Relaxed structures: In2Ga3N5

Shear strain was applied to In2Ga3N5 between [1-100] and [11-20]. The strain is the decrease of the right angle between them, in hundredths of a radian. Indices refer to the conventional cell of the ordered crystal (R3m). Only the atoms relaxed in the strained cells.

In2Ga3N5 (R3m), +1.5% shear strain between [1-100] and [11-20], relaxed in r2SCAN (VASP):
10
Lattice="0.0249 3.3216 0 2.8891 1.6824 0 -0.9713 -1.668 -13.6893" pbc="T T T"
Ga 1.939 3.334 -13.673
N 1.943 3.337 -11.728
Ga 0.972 1.675 -11.113
N 0.973 1.673 -9.191
In 0.001 0.019 -8.338
N 0.002 -0.008 -6.197
In 1.944 3.342 -5.331
N 1.943 3.323 -3.156
Ga 0.971 1.661 -2.545
N 0.968 1.661 -0.598

In2Ga3N5 (R3m), +1.5% shear strain between [1-100] and [11-20], relaxed in PBEsol (VASP):
10
Lattice="0.0248 3.3129 0 2.8815 1.678 0 -0.9688 -1.6636 -13.6564" pbc="T T T"
Ga 1.938 3.327 -13.641
N 1.937 3.327 -11.699
Ga 0.968 1.669 -11.087
N 0.968 1.668 -9.17
In -0.001 0.018 -8.315
N 0.001 -0.009 -6.182
In 1.938 3.332 -5.316
N 1.938 3.316 -3.147
Ga 0.969 1.658 -2.541
N 0.969 1.658 -0.597

In2Ga3N5 (R3m), +3% shear strain between [1-100] and [11-20], relaxed in r2SCAN (VASP):
10
Lattice="0.0498 3.3216 0 2.9015 1.704 0 -0.9838 -1.6752 -13.6893" pbc="T T T"
Ga 1.913 0.027 -13.673
N 1.966 3.352 -11.728
Ga 0.982 1.689 -11.112
N 0.984 1.684 -9.191
In 0 0.036 -8.338
N 0.004 -0.017 -6.197
In 1.971 3.36 -5.331
N 1.97 3.326 -3.156
Ga 0.985 1.661 -2.545
N 0.981 1.663 -0.598

In2Ga3N5 (R3m), +3% shear strain between [1-100] and [11-20], relaxed in PBEsol (VASP):
10
Lattice="0.0497 3.3129 0 2.8939 1.6995 0 -0.9812 -1.6708 -13.6564" pbc="T T T"
Ga 1.962 3.341 -13.641
N 1.962 3.341 -11.699
Ga 0.98 1.681 -11.087
N 0.981 1.678 -9.17
In -0.001 0.035 -8.315
N 0.001 -0.016 -6.182
In 1.963 3.353 -5.316
N 1.963 3.318 -3.148
Ga 0.982 1.658 -2.541
N 0.981 1.659 -0.597

In2Ga3N5 (R3m), +4.5% shear strain between [1-100] and [11-20], relaxed in r2SCAN (VASP):
10
Lattice="0.0747 3.3216 0 2.914 1.7255 0 -0.9962 -1.6824 -13.6893" pbc="T T T"
Ga 1.913 0.042 -13.673
N 1.991 3.364 -11.728
Ga 0.993 1.698 -11.112
N 0.997 1.694 -9.19
In 0 0.053 -8.338
N 0.005 -0.023 -6.197
In 1.997 3.382 -5.332
N 1.995 3.329 -3.157
Ga 0.997 1.663 -2.544
N 0.994 1.665 -0.599

In2Ga3N5 (R3m), +4.5% shear strain between [1-100] and [11-20], relaxed in PBEsol (VASP):
10
Lattice="0.0745 3.3129 0 2.9064 1.721 0 -0.9936 -1.678 -13.6564" pbc="T T T"
Ga 1.986 3.355 -13.64
N 1.986 3.354 -11.699
Ga 0.991 1.693 -11.086
N 0.992 1.689 -9.17
In -0.002 0.053 -8.315
N 0.002 -0.024 -6.182
In 1.988 3.373 -5.316
N 1.99 3.321 -3.148
Ga 0.995 1.66 -2.541
N 0.994 1.661 -0.598
